Relaxed structures: MgZn2CdO4

In MgZn2CdO4, every Mg atom was replaced by Ca, Cu or Sn. Each began in the structure of MgZn2CdO4, and the atoms and the lattice relaxed within its symmetry.

MgZn2CdO4 (Pm), relaxed in PBE (SIESTA):
{"group": "Pm", "cell": {"a": 5.419, "b": 3.378, "c": 5.902, "beta": 90.45}, "sites": [["Cd", "1b", 0.5019, 0.5, 0.3407], ["Mg", "1a", 0.0007, 0, 0.1597], ["O", "1a", 0.3655, 0, 0.1417], ["O", "1a", 0.8744, 0, 0.8317], ["O", "1b", 0.3687, 0.5, 0.691], ["O", "1b", 0.9148, 0.5, 0.3323], ["Zn", "1a", 0.5002, 0, 0.8328], ["Zn", "1b", 0.9951, 0.5, 0.6702]]}

CaZn2CdO4 (Pm), relaxed in PBE (SIESTA):
{"group": "Pm", "cell": {"a": 4.974, "b": 3.586, "c": 6.392, "beta": 90.06}, "sites": [["Ca", "1a", 0.9578, 0, 0.8464], ["Cd", "1b", 0.4606, 0.5, 0.6461], ["O", "1a", 0.4362, 0, 0.858], ["O", "1a", 0.8898, 0, 0.1988], ["O", "1b", 0.3865, 0.5, 0.3023], ["O", "1b", 0.9331, 0.5, 0.6419], ["Zn", "1a", 0.4826, 0, 0.1743], ["Zn", "1b", 0.9747, 0.5, 0.3322]]}

CuZn2CdO4 (Pm), spin-polarized, relaxed in PBEsol (VASP):
{"group": "Pm", "cell": {"a": 5.306, "b": 3.287, "c": 5.827, "beta": 90.22}, "sites": [["Cd", "1b", 0.5026, 0.5, 0.3344], ["Cu", "1a", 0.9889, 0, 0.1649], ["O", "1a", 0.3549, 0, 0.1353], ["O", "1a", 0.8754, 0, 0.8302], ["O", "1b", 0.3741, 0.5, 0.6864], ["O", "1b", 0.9211, 0.5, 0.3392], ["Zn", "1a", 0.5019, 0, 0.8316], ["Zn", "1b", 0.0023, 0.5, 0.678]]}

SnZn2CdO4 (Pm), relaxed in PBEsol (VASP):
{"group": "Pm", "cell": {"a": 5.359, "b": 3.337, "c": 6.195, "beta": 97.84}, "sites": [["Cd", "1b", 0.4523, 0.5, 0.7015], ["O", "1a", 0.304, 0, 0.903], ["O", "1a", 0.8778, 0, 0.1645], ["O", "1b", 0.015, 0.5, 0.6093], ["O", "1b", 0.4091, 0.5, 0.3348], ["Sn", "1a", 0.9224, 0, 0.7987], ["Zn", "1a", 0.5082, 0, 0.1966], ["Zn", "1b", 0.0324, 0.5, 0.2915]]}

SnZn2CdO4 (Pm), relaxed in PBE (SIESTA):
{"group": "Pm", "cell": {"a": 5.435, "b": 3.426, "c": 6.323, "beta": 97.36}, "sites": [["Cd", "1b", 0.4469, 0.5, 0.696], ["O", "1a", 0.3134, 0, 0.8987], ["O", "1a", 0.8794, 0, 0.1694], ["O", "1b", 0.0134, 0.5, 0.6106], ["O", "1b", 0.408, 0.5, 0.3325], ["Sn", "1a", 0.924, 0, 0.8027], ["Zn", "1a", 0.5069, 0, 0.1958], ["Zn", "1b", 0.0292, 0.5, 0.2943]]}
